C17H10N5O8Se4 (P-1)

C17H10N5O8Se4 was built from C17H10N5O8S4 (P-1) by replacing S by Se.

Structure relaxed by rVV10 in our DFT code. Also run on that structure: the hybrid HSE06+D3(BJ) (VASP).

Computing times, on virtual CPUs of a shared AMD EPYC server
Method | k-points | One run
rVV10 (our DFT code) | 3×2×2 | 1.8 min on 4 CPUs
r2SCAN+D3(BJ) (our DFT code) | 3×2×2 | 1.8 min on 4 CPUs
mTASK (VASP) | 3×2×2 | not given
HSE12s (our DFT code) | 2×2×2 | 4.1 min on 8 CPUs
HSE06+D3(BJ) (our DFT code) | 2×2×2 | 3.9 min on 8 CPUs
HSE06+D3(BJ) (VASP) | 2×2×2 | not given
One run is the wall time to compute the 88-atom cell from scratch, at fixed geometry with those k-points, plus any analysis of its bands, orbitals and charges, which differs between methods. Semilocal runs correct the energies, forces and stresses of HSE12s (our DFT code), HSE06+D3(BJ) (our DFT code) and HSE06+D3(BJ) (VASP) for a coarse k-mesh, and a single run's time leaves them out.

The formation energy's elemental references include diamond-cubic C. The HSE06+D3(BJ) k-mesh is coarse, which can put its gap about 0.05 eV off.

The crystal is triclinic (P-1). Its primitive cell in POSCAR format:
C17H10N5O8Se4
1.0
9.3804 -0.0242 -0.2215
4.4018 10.2187 -0.1046
4.4266 -0.3058 10.9325
H C N O Se
20 34 10 16 8
Direct
0.6741 0.6098 0.2861
0.3259 0.3902 0.7139
0.5469 0.662 0.658
0.4531 0.338 0.342
0.944 0.5459 0.3246
0.056 0.4541 0.6754
0.857 0.5875 0.5747
0.143 0.4125 0.4253
0.4092 0.6033 0.3291
0.5908 0.3967 0.6709
0.5182 0.1408 0.8772
0.4818 0.8592 0.1228
0.4174 0.0682 0.7286
0.5826 0.9318 0.2714
0.1878 0.1291 0.9817
0.8122 0.8709 0.0183
0.0248 0.2808 0.9803
0.9752 0.7192 0.0197
0.986 0.1325 0.0091
0.014 0.8675 0.9909
0.825 0.5809 0.3959
0.175 0.4191 0.6041
0.7837 0.6019 0.5177
0.2163 0.3981 0.4823
0.5515 0.6528 0.4779
0.4485 0.3472 0.5221
0.3794 0.6974 0.4904
0.6206 0.3026 0.5096
0.327 0.6682 0.4076
0.673 0.3318 0.5924
0.0429 0.8358 0.5667
0.9571 0.1642 0.4333
0.8819 0.9127 0.6311
0.1181 0.0873 0.3689
0.5976 0.0758 0.7984
0.4024 0.9242 0.2016
0.5457 0.0388 0.7208
0.4543 0.9612 0.2792
0.701 0.5528 0.0705
0.299 0.4472 0.9295
0.6526 0.4362 0.1303
0.3474 0.5638 0.8697
0.6639 0.3404 0.0525
0.3362 0.6596 0.9475
0.6986 0.3566 0.9239
0.3014 0.6434 0.0761
0.7513 0.4715 0.8645
0.2487 0.5285 0.1355
0.7451 0.5626 0.9429
0.2549 0.4374 0.0571
0.1149 0.1565 0.8289
0.8851 0.8435 0.1711
0.0759 0.176 0.9575
0.9241 0.824 0.0425
0.6804 0.613 0.3732
0.3196 0.387 0.6268
0.6147 0.6459 0.5664
0.3853 0.3541 0.4336
0.6414 0.2231 0.1033
0.3586 0.7769 0.8967
0.7852 0.6745 0.8886
0.2148 0.3255 0.1114
0.1493 0.1401 0.7254
0.8507 0.8599 0.2746
0.7034 0.6301 0.1385
0.2966 0.3699 0.8615
0.6124 0.4328 0.2429
0.3876 0.5672 0.7571
0.6848 0.2879 0.856
0.3152 0.7121 0.144
0.7918 0.4777 0.7518
0.2082 0.5223 0.2482
0.5441 0.2253 0.21
0.4559 0.7747 0.79
0.7238 0.1184 0.0415
0.2762 0.8816 0.9585
0.9202 0.6541 0.8054
0.0798 0.3459 0.1946
0.6818 0.7859 0.9272
0.3182 0.2141 0.0728
0.2183 0.8164 0.6214
0.7817 0.1836 0.3786
0.1053 0.7427 0.4197
0.8947 0.2573 0.5803
0.8255 0.016 0.7691
0.1745 0.984 0.2309
0.6997 0.9291 0.5858
0.3003 0.0709 0.4142

Property | Method and value
Band gap (eV) | rVV10 gives 0.82, HSE06+D3(BJ) gives 1.08
Formation energy (eV/atom) | rVV10 gives −0.126
Volume per atom (Å³) | rVV10 gives 12.04
Bulk modulus (GPa) | rVV10 gives 16

In rVV10 the gap is nearly direct; the valence edge is mainly Se p and C p; the conduction edge is mainly Se p and C p. The machine-learned potential SevenNet-0+D3(BJ) has no result, as its relaxation didn't settle in 90 steps.

At 0 K, rVV10 finds no imaginary vibration at the zone centre.